Relaxed structures: FeAsO4

In FeAsO4, one Fe atom in 4 was replaced by Ge, Sn or Pb. All runs used one cell of 24 atoms, in which the atoms and the lattice relaxed.

FeAsO4 (Pmn21), spin-polarized, not the ground state, relaxed in PBEsol (VASP):
{"group": "Pmn2_1", "cell": {"a": 5.818, "b": 4.908, "c": 4.705}, "sites": [["As", "2a", 0, 0.6403, 0.4348], ["Fe", "2a", 0, 0.0509, 0.9979], ["O", "2a", 0, 0.3248, 0.29], ["O", "2a", 0, 0.6931, 0.7901], ["O", "4b", 0.2256, 0.8261, 0.2848]]}

Ge substituting for Fe in FeAsO4 (Pmn21), 1 in 4, spin-polarized, not the ground state, relaxed in PBEsol (VASP):
24
Lattice="0 4.87 4.6743 0 -4.9099 4.7161 5.7734 -0.0199 4.6952" pbc="T T T"
As 0 1.797 2.682
O 0 -1.553 3.213
O 0 3.337 3.318
O 1.248 0.781 3.448
Ge 0 -0.231 4.625
Fe 0 4.635 4.764
As 2.836 -1.794 4.987
O 1.432 -0.892 5.615
O 0 -3.399 5.742
O 2.85 -3.313 5.707
O 4.1 -0.839 5.712
O 0 1.45 5.665
O 2.923 1.577 5.686
O 1.673 4.051 5.691
Fe 2.864 -4.679 7.105
Fe 2.909 0.211 7.084
As 0 1.699 7.36
O 2.866 -1.582 8.011
O 2.908 3.308 7.99
O 4.456 -4.06 8.09
O 1.317 0.83 8.069
O 4.525 0.761 8.143
As 2.938 -1.814 9.682
O 4.342 -0.912 10.31

Sn substituting for Fe in FeAsO4 (Pmn21), 1 in 4, spin-polarized, not the ground state, relaxed in PBEsol (VASP):
24
Lattice="0 4.953 4.7682 0 -4.9174 4.7309 5.8753 0.0178 4.7496" pbc="T T T"
As 0 1.855 2.661
O 0 -1.592 3.182
O 1.288 0.869 3.394
O 0 3.378 3.354
Sn 0 -0.24 4.717
Fe 0 4.719 4.833
As 2.979 -1.768 5.07
O 0 -3.323 5.726
O 2.972 -3.319 5.724
O 2.903 1.616 5.743
O 1.615 -0.888 5.793
O 4.24 -0.801 5.772
O 0 1.563 5.776
O 1.635 4.134 5.791
Fe 2.938 -4.672 7.136
Fe 2.938 0.263 7.155
As 0 1.742 7.471
O 4.552 -4.067 8.141
O 4.587 0.887 8.143
O 2.967 -1.486 8.15
O 1.324 0.868 8.16
O 2.908 3.45 8.169
As 2.896 -1.75 9.819
O 4.26 -0.87 10.543

Pb substituting for Fe in FeAsO4 (Pmn21), 1 in 4, spin-polarized, not the ground state, relaxed in PBEsol (VASP):
24
Lattice="0 5.3159 5.2501 0 -4.7684 4.6786 6.0805 0.2737 4.9644" pbc="T T T"
As 0 1.916 2.739
O 0 -1.565 3.065
O 1.365 1.029 3.367
O 0 3.446 3.523
O 2.883 -1.167 3.743
Fe 0 4.701 4.863
Pb 0 -0.329 5.053
As 3.216 -1.396 5.397
O 0 -2.662 5.747
O 4.679 -0.605 5.819
O 3.136 -3.006 5.929
O 0 1.885 6.077
O 1.402 4.437 6.105
O 2.944 2.036 6.215
O 2.072 -0.461 6.313
Fe 3.093 -4.319 7.311
Fe 2.988 0.723 7.597
As 0 2.185 7.736
O 4.787 -3.818 8.205
O 4.716 1.303 8.331
O 1.293 1.224 8.491
O 3.198 -0.894 8.708
As 2.864 -1.122 10.361
O 4.008 -0.188 11.277
